Orthorhombic Sc4NbP5 from first principles

Sc4NbP5 was derived from Sc4TaN5 (Immm) by replacing N by P, then replacing Ta by Nb.

Structure relaxed by r2SCAN in the program VASP. Also run on that structure: the hybrid HSE06 (VASP). Relaxed separately: PBEsol (VASP) and the machine-learned potential SevenNet-l3i5.

Computing times, on virtual CPUs of a shared Intel Xeon server
Method | k-points | One run
r2SCAN (VASP) | 8×8×8 | not given
PBEsol (VASP) | 8×8×8 | not given
r2SCAN-L (VASP) | 8×8×8 | not given
HSE06 (VASP) | 8×8×8 | not given
SevenNet-l3i5 | n/a | under 1 s on 1 CPU
PBEsol+DMFT (w2dynamics) | 10×10×10 | 14 min on 8 CPUs
One run is the wall time to compute the 10-atom cell from scratch, at fixed geometry with those k-points, plus any analysis of its bands, orbitals and charges, which differs between methods. HSE06 (VASP) takes its exact exchange from every second k-point along each axis. DMFT's k-points and times are for primitive cells, which can have fewer atoms, and one run covers its bands and all the iterations of its loop.

The formation energy's elemental references include orthorhombic P. HSE06 tends to make a metal's bands too wide and its moments too large, so a GGA is often nearer to measurement. The density of states is a broadened average over interpolated bands, and can be 20% or more from the value at the Fermi level itself.

data_Sc4NbP5
_symmetry_space_group_name_H-M 'Immm'
_symmetry_Int_Tables_number 71
_cell_length_a 3.711
_cell_length_b 5.234
_cell_length_c 18.64
_cell_angle_alpha 90
_cell_angle_beta 90
_cell_angle_gamma 90
loop_
_atom_site_label
_atom_site_fract_x
_atom_site_fract_y
_atom_site_fract_z
P1 0 0.5 0
P2 0.5 0 0.0965
P3 0 0.5 0.2
Sc1 0 0 0.1975
Sc2 0 0 0.4005
Nb1 0 0 0

At 0 K, SevenNet-l3i5 finds it unstable, with imaginary vibration in a supercell of 80 atoms (down to 31i cm⁻¹).

Method | Formation energy (eV/atom) | Volume per atom (Å³) | Bulk modulus (GPa) | Density of states at E_F (states/eV per atom)
r2SCAN | −1.508 | 18.10 | n/a | 0.25
HSE06 | n/a | n/a | n/a | 0.18
PBEsol | −1.392 | 17.45 | n/a | 0.27
SevenNet-l3i5 | −1.359 | 18.08 | 114 | n/a

It has no band gap in r2SCAN, and the states at the Fermi level are mainly Nb d and Sc d. It has none in HSE06 either. Dynamical mean-field theory (PBEsol+DMFT in w2dynamics; U = 3 eV and J = 0.48 eV on Nb d; a static U of 2 eV on P p) describes the paramagnet at 600 K. Such results depend on U and J, and some true Mott insulators stay metals. The paramagnet is a Fermi liquid. It has a mass enhancement of 1.1 and no large unscreened d moment.